Relaxed structures: NbRu

In NbRu, every Ru atom was replaced by Rh or Ag. Each began in the structure of NbRu, and the atoms and the lattice relaxed within its symmetry.

NbRh (P4/mmm), relaxed in WC (Quantum ESPRESSO):
{"group": "P4/mmm", "cell": {"a": 2.835, "c": 3.839}, "sites": [["Nb", "1a", 0, 0, 0], ["Rh", "1d", 0.5, 0.5, 0.5]]}

NbAg (P4/mmm), relaxed in r2SCAN (VASP):
{"group": "P4/mmm", "cell": {"a": 2.775, "c": 4.494}, "sites": [["Ag", "1d", 0.5, 0.5, 0.5], ["Nb", "1a", 0, 0, 0]]}

NbAg (P4/mmm), relaxed in PBEsol (VASP):
{"group": "P4/mmm", "cell": {"a": 2.752, "c": 4.432}, "sites": [["Ag", "1d", 0.5, 0.5, 0.5], ["Nb", "1a", 0, 0, 0]]}

NbAg (P4/mmm), relaxed in WC (Quantum ESPRESSO):
{"group": "P4/mmm", "cell": {"a": 2.76, "c": 4.446}, "sites": [["Ag", "1d", 0.5, 0.5, 0.5], ["Nb", "1a", 0, 0, 0]]}

NbAg (P4/mmm), held on the lattice of NbRu, relaxed in r2SCAN (VASP):
{"group": "P4/mmm", "cell": {"a": 3.055, "c": 3.382}, "sites": [["Ag", "1d", 0.5, 0.5, 0.5], ["Nb", "1a", 0, 0, 0]]}

NbAg (P4/mmm), held on the lattice of NbRu, relaxed in PBEsol (VASP):
{"group": "P4/mmm", "cell": {"a": 3.029, "c": 3.366}, "sites": [["Ag", "1d", 0.5, 0.5, 0.5], ["Nb", "1a", 0, 0, 0]]}

NbAg (P4/mmm), held on the lattice of NbRu, relaxed in WC (Quantum ESPRESSO):
{"group": "P4/mmm", "cell": {"a": 3.034, "c": 3.381}, "sites": [["Ag", "1d", 0.5, 0.5, 0.5], ["Nb", "1a", 0, 0, 0]]}
